Crystal record: SrMgPdAg (R3m)

The starting structure is a calculated one from the Alexandria database (agm005212269).

Method
Structure relaxed by r2SCAN in our DFT code. Also run on that structure: the hybrid HSE06 (our DFT code) and the hybrid HISS+SOC (our DFT code). Relaxed separately: PBEsol (our DFT code).

Computing times, on virtual CPUs of a shared AMD EPYC server
Method | k-points | One run
r2SCAN (our DFT code) | 9×9×9 | 63 s on 1 CPU
r2SCAN (VASP) | 9×9×9 | not given
PBEsol (our DFT code) | 9×9×9 | 37 s on 1 CPU
r2SCAN-L (VASP) | 9×9×9 | not given
r2SCAN (our DFT code, second run) | 9×9×9 | 50 s on 1 CPU
HISS+SOC (our DFT code) | 9×9×9 | 3.8 min on 16 CPUs
HSE06 (our DFT code) | 9×9×9 | 50 s on 8 CPUs
One run is the wall time to compute the 4-atom cell from scratch, at fixed geometry with those k-points, plus any analysis of its bands, orbitals and charges, which differs between methods.

The Fermi velocity is from interpolated bands, which at times puts it 10 to 20% too low. HSE06 tends to make a metal's bands too wide and its moments too large, so a GGA is often nearer to measurement. HISS+SOC tends to make a metal's bands too wide and its moments too large, so a GGA is often nearer to measurement. HISS is a doubly range-separated hybrid on PBE, with exact exchange only at middle range. The density of states is a broadened average over interpolated bands, and can be 20% or more from the value at the Fermi level itself.

Structure
The crystal is trigonal (R3m). Its primitive cell in POSCAR format:
SrMgPdAg
1.0
2.3137 4.0075 0
-4.6275 0 0
0 -2.6717 5.309
Mg Sr Pd Ag
1 1 1 1
Direct
0.0192 0.5096 0.5287
0.0008 0.0004 0.0011
0.3965 0.1983 0.5948
0.5969 0.7985 0.3954

Properties
Property | Method and value
Formation energy (eV/atom) | r2SCAN gives −0.440, PBEsol gives −0.414
Volume per atom (Å³) | r2SCAN gives 24.61, PBEsol gives 23.84
Bulk modulus (GPa) | PBEsol gives 44
Density of states at E_F (states/eV per atom) | r2SCAN gives 0.37, HSE06 gives 0.34, PBEsol gives 0.39, HISS+SOC gives 0.34
Shear modulus (GPa) | PBEsol gives 23
Debye temperature from elasticity (K) | PBEsol gives 233
Highest phonon at Γ (cm⁻¹) | PBEsol gives 275
Mean Fermi velocity (10⁵ m/s) | r2SCAN gives 7.4, HSE06 gives 8.7, PBEsol gives 7.2, HISS+SOC gives 9.1

It has no band gap in r2SCAN. It has none in HISS+SOC or HSE06 either.

Stability
At 0 K, PBEsol finds no imaginary vibration at the zone centre.